Relaxed structures: PbTiO3

Hydrostatic pressure was applied to PbTiO3. The atoms and the lattice relaxed at each pressure.

PbTiO3 (I4/mcm), at 4 GPa, relaxed in PBE (VASP):
{"group": "I4/mcm", "cell": {"a": 5.563, "c": 7.898}, "sites": [["O", "4a", 0, 0, 0.25], ["O", "8h", 0.2317, 0.2683, 0.5], ["Pb", "4b", 0, 0.5, 0.25], ["Ti", "4c", 0, 0, 0]]}

PbTiO3 (I4/mcm), at 8 GPa, relaxed in PBE (VASP):
{"group": "I4/mcm", "cell": {"a": 5.524, "c": 7.849}, "sites": [["O", "4a", 0, 0, 0.25], ["O", "8h", 0.2305, 0.2695, 0.5], ["Pb", "4b", 0, 0.5, 0.25], ["Ti", "4c", 0, 0, 0]]}

PbTiO3 (I4/mcm), at 12 GPa, relaxed in PBE (VASP):
{"group": "I4/mcm", "cell": {"a": 5.489, "c": 7.804}, "sites": [["O", "4a", 0, 0, 0.25], ["O", "8h", 0.2293, 0.2707, 0.5], ["Pb", "4b", 0, 0.5, 0.25], ["Ti", "4c", 0, 0, 0]]}

PbTiO3 (I4/mcm), at 16 GPa, relaxed in PBE (VASP):
{"group": "I4/mcm", "cell": {"a": 5.456, "c": 7.764}, "sites": [["O", "4a", 0, 0, 0.25], ["O", "8h", 0.2282, 0.2718, 0.5], ["Pb", "4b", 0, 0.5, 0.25], ["Ti", "4c", 0, 0, 0]]}
